Computed properties of Mo2MnSi (Fm-3m)

The starting structure is that of MnFe2Si (Fm-3m), with Fe replaced by Mo.

Method
VASP relaxed the cell in PBEsol, with PBE PAW potentials (Si, Mn_pv, Mo_sv), a 500 eV cutoff, Gaussian smearing of 0.1 eV. A copy was also relaxed with the machine-learned potential MACE-MPA-0.

Computing times, on virtual CPUs of a shared server
Method | k-points | One run
PBEsol (VASP) | 10×10×10 | 2.8 min on 1 CPU
MACE-MPA-0 | n/a | under 1 s on 1 CPU
One run is the wall time to compute the 4-atom cell from scratch, at fixed geometry with those k-points, plus any analysis of its bands, orbitals and charges, which differs between methods.

A machine-learned potential finds that this structure, once disturbed, distorts and gains at least 32 meV per atom. The density of states is a broadened average over interpolated bands, and can be 20% or more from the value at the Fermi level itself. The formation energy's elemental references include antiferromagnetic fcc Mn. The Fermi velocity is from interpolated bands, which at times puts it 10 to 20% too low. Bulk Mo2MnSi was computed with parallel spins. At its relaxed geometry under PBEsol, the lower of two antiparallel starts ends about 40 meV per magnetic atom lower, so the moment, gap and stability given are not the ground state's.

Structure
Cubic, Fm-3m (No. 225), with a = 6.001 Å
Si 4b (0, 0, 1/2)
Mn 4a (0, 0, 0)
Mo 8c (1/4, 1/4, 1/4)

Properties
Property | PBEsol | MACE-MPA-0
Formation energy (eV/atom) | −0.112 | −0.149
Spin moment per atom (μB) | 0.38 | n/a
Volume per atom (Å³) | 13.51 | 13.40
Bulk modulus (GPa) | n/a | 215
Density of states at E_F (states/eV per atom) | 1.04 | n/a
Mean Fermi velocity (10⁵ m/s) | 3.3 | n/a

It has no band gap in PBEsol, and the states at the Fermi level are mainly Mo d and Mn d.

Stability
At 0 K, MACE-MPA-0 finds it unstable, with imaginary vibration at the zone centre (down to 61i cm⁻¹).